Relaxed structures: IrTe2

A uniaxial stress strained IrTe2 along [111]. Positive strain is tensile. The atoms and the rest of the lattice relaxed, so that the only stress is the imposed one.

IrTe2 (Pa-3), relaxed in PBE (VASP):
{"group": "Pa-3", "cell": {"a": 6.541}, "sites": [["Ir", "4a", 0, 0, 0], ["Te", "8c", 0.1329, 0.6329, 0.8671]]}

IrTe2 (Pa-3), -1.5% uniaxial strain along [111], relaxed in PBE (VASP):
{"group": "R-3", "cell": {"a": 9.295, "c": 11.159}, "sites": [["Ir", "3a", 0, 0, 0], ["Ir", "9e", 0, 0.5, 0], ["Te", "6c", 0, 0, 0.3662], ["Te", "18f", 0.0098, 0.7545, 0.1217]]}

IrTe2 (Pa-3), +1.5% uniaxial strain along [111], relaxed in PBE (VASP):
{"group": "R-3", "cell": {"a": 9.207, "c": 11.499}, "sites": [["Ir", "3a", 0, 0, 0], ["Ir", "9e", 0, 0.5, 0], ["Te", "6c", 0, 0, 0.368], ["Te", "18f", 0.0111, 0.2552, 0.1229]]}

IrTe2 (Pa-3), +3% uniaxial strain along [111], relaxed in PBE (VASP):
{"group": "R-3", "cell": {"a": 9.167, "c": 11.668}, "sites": [["Ir", "3a", 0, 0, 0], ["Ir", "9e", 0, 0.5, 0], ["Te", "6c", 0, 0, 0.3689], ["Te", "18f", 0.0116, 0.2551, 0.1232]]}

IrTe2 (Pa-3), +3% uniaxial strain along [111], other dimensions held, relaxed in PBE (VASP):
{"group": "R-3", "cell": {"a": 9.25, "c": 11.668}, "sites": [["Ir", "3a", 0, 0, 0], ["Ir", "9e", 0, 0.5, 0], ["Te", "6c", 0, 0, 0.3686], ["Te", "18f", 0.0109, 0.255, 0.123]]}
